Relaxed structures from a DFT study of interstitial Mo in CdS (F-43m)

They can include metastable forms and reference structures, such as a clean host or a free molecule. Learned potentials proposed many of the starting structures, and made any amorphous part.

A periodic cell (Cd27MoS27, charge +2, net moment 4 μB), relaxed in DD-RSH-CAM:
55
Lattice="-8.8163 0 8.8163 0 8.8163 8.8163 -8.8163 8.8163 0" pbc="T T T"
Cd -2.879 0.25 2.878
Cd -5.902 3.008 2.918
Cd -2.911 5.817 2.917
Cd -5.921 8.616 2.899
S -4.408 4.404 4.41
S -7.415 7.222 4.415
S -10.202 10.407 4.423
Cd -8.83 8.8 5.788
Cd -5.942 0.25 5.939
Cd -2.916 3.007 5.901
Cd -5.903 5.816 5.904
Cd -11.71 6.323 5.926
Cd -2.892 8.616 5.925
Cd -5.986 11.323 5.992
S -7.375 4.34 7.376
S -4.411 7.221 7.417
S -10.204 7.428 7.433
S -13.212 10.408 7.43
S -10.251 13.269 7.382
S -7.448 10.13 7.454
Cd -8.816 0.009 8.819
Cd -8.817 5.814 8.817
Cd -11.85 8.801 8.805
Cd -5.782 8.799 8.832
Cd -8.816 11.793 8.818
Cd -11.728 14.662 8.938
Cd -14.71 11.806 8.955
S -13.219 7.222 10.223
S -7.431 7.43 10.203
S -10.183 10.131 10.186
S -4.421 10.41 10.205
S -10.255 4.341 10.262
S -16.125 10.221 10.325
S -7.38 13.271 10.256
S -10.322 16.225 10.324
S -13.204 13.212 10.621
Cd -11.647 11.324 11.646
Cd -5.931 6.308 11.704
Cd -17.492 11.805 11.743
Cd -8.938 14.663 11.73
Cd -8.803 8.8 11.85
S -10.214 7.222 13.225
S -13.222 10.062 13.23
S -7.431 10.411 13.214
S -15.828 13.211 13.249
Mo -13.223 13.165 13.229
S -10.621 13.217 13.209
S -13.23 16.458 13.221
Cd -8.959 11.809 14.709
Cd -17.51 14.663 14.725
S -13.241 13.216 15.833
S -10.32 10.223 16.132
S -16.125 16.226 16.131
Cd -11.74 11.809 17.496
Cd -14.72 14.662 17.517

A periodic cell (Cd27MoS27, charge +1, net moment 5 μB), relaxed in DD-RSH-CAM:
55
Lattice="-8.8163 0 8.8163 0 8.8163 8.8163 -8.8163 8.8163 0" pbc="T T T"
Cd -2.877 2.886 0.033
Cd -5.862 5.883 0.129
Cd -2.9 0.008 2.898
Cd -5.85 2.936 2.939
Cd -0.051 2.871 2.868
Cd -8.795 5.871 2.935
Cd -2.936 5.869 2.937
Cd -5.884 8.8 2.933
S -4.391 4.394 4.404
S -7.334 7.326 4.404
S -10.28 10.26 4.402
Cd -5.86 0.108 5.874
Cd -8.794 2.935 5.881
Cd -2.932 2.933 5.862
Cd -11.588 5.889 5.873
Cd -5.867 5.864 5.871
Cd -0.136 5.881 5.863
Cd -8.797 8.803 5.857
Cd -2.943 8.805 5.877
Cd -5.885 11.581 5.859
S -7.333 4.393 7.346
S -4.399 7.327 7.338
S -10.242 7.365 7.367
S -7.355 10.249 7.359
S -13.194 10.288 7.359
S -10.289 13.193 7.352
Cd -5.877 2.929 8.806
Cd -8.792 5.869 8.807
Cd -2.933 5.871 8.798
Cd -11.729 8.828 8.822
Cd -5.848 8.809 8.799
Cd -0.016 8.811 8.818
Cd -8.803 11.755 8.814
S -10.277 4.406 10.274
S -13.191 7.363 10.301
S -7.351 7.37 10.253
S -16.158 10.255 10.266
S -10.268 10.288 10.286
S -4.392 10.268 10.28
S -13.197 13.192 10.258
S -7.339 13.195 10.298
S -10.273 16.133 10.277
Cd -5.86 5.886 11.59
Cd -8.807 8.829 11.746
Cd -11.741 11.754 11.752
S -16.221 13.227 13.147
S -10.3 7.366 13.195
S -13.202 10.25 13.196
S -7.341 10.291 13.207
S -10.251 13.196 13.208
S -13.21 16.155 13.224
Mo -14.669 14.485 14.645
S -10.271 10.262 16.149
S -16.139 16.141 16.142
S -13.16 13.231 16.205

A periodic cell (Cd27MoS27, net moment 4 μB), relaxed in DD-RSH-CAM:
55
Lattice="-8.8163 0 8.8163 0 8.8163 8.8163 -8.8163 8.8163 0" pbc="T T T"
Cd -5.894 5.94 0.15
Cd -2.915 0.016 2.915
Cd -5.857 2.93 2.941
Cd -5.897 8.787 2.926
S -4.388 4.398 4.397
S -7.346 7.298 4.384
S -10.264 10.28 4.396
Cd -11.568 5.932 5.84
Cd -8.812 8.777 5.831
Cd -5.864 0.007 5.868
Cd -8.788 2.926 5.872
Cd -2.936 2.926 5.863
Cd -5.864 5.868 5.868
Cd -0.148 5.939 5.898
Cd -2.926 8.793 5.898
Cd -5.895 11.425 5.882
S -7.335 4.397 7.341
S -4.379 7.301 7.349
S -13.211 10.265 7.335
S -10.284 13.183 7.349
S -10.23 7.386 7.367
S -7.402 10.124 7.402
Cd -8.824 0.022 8.822
Cd -11.725 2.939 8.822
Cd -5.87 2.923 8.792
Cd -8.803 5.877 8.813
Cd -11.73 8.832 8.82
Cd -5.825 8.785 8.812
Cd -8.778 11.732 8.783
Cd -11.728 14.664 8.814
S -7.355 7.391 10.236
S -10.272 4.411 10.278
S -13.187 7.389 10.319
S -16.154 10.283 10.285
S -10.275 10.308 10.282
S -4.388 10.286 10.267
S -13.194 13.18 10.254
S -7.342 13.184 10.29
S -10.274 16.146 10.277
Cd -5.832 5.931 11.57
Cd -8.824 2.928 11.726
Cd -11.737 5.882 11.745
Cd -8.813 8.832 11.735
Cd -8.813 14.663 11.729
Cd -11.776 11.73 11.779
S -16.371 13.541 12.988
S -10.313 7.393 13.194
S -13.17 10.148 13.17
S -7.327 10.267 13.218
S -10.252 13.182 13.2
S -13.201 16.142 13.208
Mo -14.673 14.074 14.664
S -10.283 10.288 16.156
S -16.162 16.154 16.167
S -12.999 13.534 16.362

A periodic cell (Cd27MoS27, charge +6), relaxed in DD-RSH-CAM:
55
Lattice="-8.8163 0 8.8163 0 8.8163 8.8163 -8.8163 8.8163 0" pbc="T T T"
Cd -0.2 0.192 0.195
Cd -2.734 2.723 0.195
Cd -5.891 5.907 0.512
Cd -2.731 0.202 2.733
Cd -0.207 2.72 2.731
Cd -5.856 2.978 2.972
Cd -2.976 5.846 2.976
Cd -8.781 5.889 2.981
Cd -5.897 8.777 2.985
S -4.414 4.403 4.421
S -7.34 7.327 4.421
S -10.282 10.273 4.465
Cd -5.878 0.523 5.879
Cd -8.781 2.98 5.891
Cd -2.971 2.978 5.865
Cd -11.25 5.904 5.874
Cd -5.877 5.875 5.878
Cd -0.515 5.906 5.891
Cd -8.776 8.776 5.866
Cd -2.985 8.776 5.89
Cd -5.887 11.258 5.881
S -7.337 4.404 7.339
S -4.414 7.326 7.34
S -10.241 7.411 7.429
S -7.411 10.239 7.418
S -13.154 10.322 7.422
S -10.319 13.159 7.414
Cd -5.895 2.98 8.785
Cd -8.776 5.849 8.779
Cd -2.982 5.888 8.785
Cd -5.859 8.773 8.776
Cd -8.844 11.731 8.848
Cd -11.722 8.855 8.858
S -7.423 7.411 10.243
S -10.287 4.444 10.283
S -13.15 7.411 10.339
S -16.11 10.269 10.286
S -10.289 10.298 10.29
S -4.459 10.274 10.282
S -13.172 13.162 10.262
S -7.406 13.158 10.325
S -10.283 16.102 10.287
Cd -5.878 5.902 11.264
Cd -8.855 8.857 11.718
Cd -11.733 11.732 11.731
S -10.332 7.411 13.147
S -13.167 10.246 13.166
S -7.415 10.323 13.152
S -10.257 13.16 13.169
S -15.964 13.424 13.44
S -13.422 15.965 13.432
Mo -14.698 14.693 14.705
S -13.433 13.425 15.969
S -15.972 15.968 15.977
S -10.284 10.269 16.104

A periodic cell (Cd27MoS27, charge +5, net moment 1 μB), relaxed in DD-RSH-CAM:
55
Lattice="-8.8163 0 8.8163 0 8.8163 8.8163 -8.8163 8.8163 0" pbc="T T T"
Cd -0.182 0.173 0.18
Cd -2.749 2.737 0.186
Cd -5.889 5.903 0.403
Cd -2.753 0.178 2.756
Cd -0.191 2.735 2.753
Cd -5.864 2.979 2.973
Cd -8.78 5.877 2.976
Cd -2.978 5.857 2.975
Cd -5.889 8.774 2.985
S -4.41 4.401 4.422
S -7.343 7.325 4.422
S -10.283 10.268 4.466
Cd -5.88 0.429 5.88
Cd -8.786 2.976 5.882
Cd -2.97 2.974 5.878
Cd -11.333 5.905 5.872
Cd -5.878 5.871 5.88
Cd -0.432 5.904 5.888
Cd -8.774 8.777 5.878
Cd -2.985 8.78 5.881
Cd -5.884 11.362 5.879
S -7.343 4.401 7.34
S -4.41 7.325 7.339
S -10.25 7.398 7.419
S -7.392 10.246 7.403
S -13.17 10.318 7.412
S -10.308 13.169 7.402
Cd -5.889 2.98 8.788
Cd -8.777 5.857 8.784
Cd -2.98 5.877 8.787
Cd -5.866 8.772 8.775
Cd -8.832 11.733 8.846
Cd -11.733 8.85 8.856
S -7.406 7.397 10.246
S -10.286 4.441 10.288
S -13.167 7.395 10.332
S -16.114 10.268 10.29
S -10.289 10.297 10.288
S -4.456 10.271 10.285
S -13.187 13.174 10.263
S -7.388 13.17 10.32
S -10.284 16.103 10.288
Cd -5.877 5.901 11.366
Cd -8.844 8.853 11.716
Cd -11.744 11.735 11.73
S -10.324 7.402 13.157
S -13.182 10.251 13.177
S -7.403 10.319 13.163
S -10.266 13.17 13.178
S -15.992 13.405 13.409
S -13.388 16.002 13.402
Mo -14.698 14.705 14.702
S -13.404 13.406 15.99
S -16.006 16.005 15.999
S -10.286 10.269 16.11

A periodic cell (Cd27MoS27, charge +3, net moment 3 μB), relaxed in HSE06:
55
Lattice="-8.8163 0 8.8163 0 8.8163 8.8163 -8.8163 8.8163 0" pbc="T T T"
Cd -5.935 8.813 2.943
Cd -8.839 11.722 2.944
Cd -3.001 5.843 2.969
S -4.459 4.38 4.423
S -7.378 7.304 4.41
S -10.348 10.275 4.411
Cd -8.869 8.791 5.79
Cd -3.006 2.934 5.879
Cd -5.915 5.843 5.881
Cd -0.046 5.888 5.923
Cd -2.973 8.815 5.902
Cd -11.563 6.102 6.13
Cd -6.156 11.485 6.149
S -7.381 4.358 7.345
S -4.441 7.306 7.345
S -13.292 10.274 7.348
S -10.349 13.207 7.349
S -10.192 7.456 7.511
S -7.537 10.107 7.503
Cd -8.873 5.737 8.825
Cd -2.966 5.882 8.839
Cd -11.915 8.793 8.829
Cd -5.826 8.79 8.831
Cd -0.049 8.808 8.831
Cd -2.978 11.726 8.812
Cd -8.867 11.825 8.83
Cd -5.953 14.698 8.829
Cd -14.753 11.727 8.856
S -7.558 7.461 10.143
S -10.203 10.111 10.158
S -10.349 4.36 10.322
S -13.287 7.302 10.319
S -16.203 10.262 10.306
S -4.448 10.274 10.311
S -7.384 13.204 10.313
S -10.336 16.139 10.303
S -13.265 13.206 10.576
Cd -6.183 6.113 11.527
Cd -11.552 11.5 11.531
Cd -2.968 8.794 11.745
Cd -8.87 14.697 11.746
Cd -5.917 11.749 11.786
Cd -8.873 8.797 11.866
S -13.276 10.519 13.235
Mo -13.29 13.207 13.235
S -10.596 13.211 13.224
S -13.278 15.86 13.239
S -10.348 7.304 13.253
S -7.389 10.272 13.25
S -15.937 13.203 13.258
Cd -5.954 8.792 14.727
Cd -8.892 11.727 14.714
S -13.29 13.211 15.915
S -10.34 10.265 16.174
S -16.209 16.14 16.18

A periodic cell (Cd27MoS27, charge +3, net moment 3 μB), relaxed in DD-RSH-CAM:
55
Lattice="-8.8163 0 8.8163 0 8.8163 8.8163 -8.8163 8.8163 0" pbc="T T T"
Cd -5.936 8.813 2.943
Cd -8.838 11.722 2.944
Cd -3 5.843 2.969
S -4.459 4.38 4.423
S -7.378 7.305 4.411
S -10.348 10.276 4.411
Cd -8.869 8.791 5.79
Cd -3.005 2.933 5.879
Cd -5.915 5.842 5.881
Cd -0.044 5.887 5.923
Cd -2.972 8.815 5.902
Cd -11.561 6.105 6.133
Cd -6.159 11.483 6.15
S -7.381 4.359 7.345
S -4.441 7.306 7.345
S -13.292 10.274 7.348
S -10.349 13.207 7.348
S -10.19 7.458 7.514
S -7.537 10.107 7.504
Cd -8.873 5.737 8.825
Cd -2.966 5.881 8.84
Cd -11.915 8.793 8.829
Cd -5.826 8.789 8.831
Cd -0.049 8.807 8.831
Cd -2.979 11.726 8.811
Cd -8.868 11.823 8.83
Cd -5.952 14.697 8.828
Cd -14.752 11.727 8.857
S -7.559 7.463 10.142
S -10.202 10.11 10.158
S -10.349 4.361 10.322
S -13.286 7.303 10.319
S -16.203 10.262 10.306
S -4.448 10.274 10.311
S -7.384 13.203 10.313
S -10.336 16.14 10.302
S -13.264 13.207 10.578
Cd -6.185 6.114 11.525
Cd -11.551 11.498 11.529
Cd -2.969 8.791 11.747
Cd -8.871 14.696 11.746
Cd -5.917 11.748 11.786
Cd -8.873 8.797 11.866
S -7.389 10.272 13.25
S -13.275 10.523 13.235
Mo -13.289 13.206 13.236
S -10.6 13.212 13.224
S -13.278 15.858 13.239
S -10.348 7.305 13.252
S -15.936 13.205 13.258
Cd -5.952 8.789 14.726
Cd -8.893 11.726 14.714
S -13.29 13.213 15.912
S -10.34 10.266 16.175
S -16.209 16.141 16.18
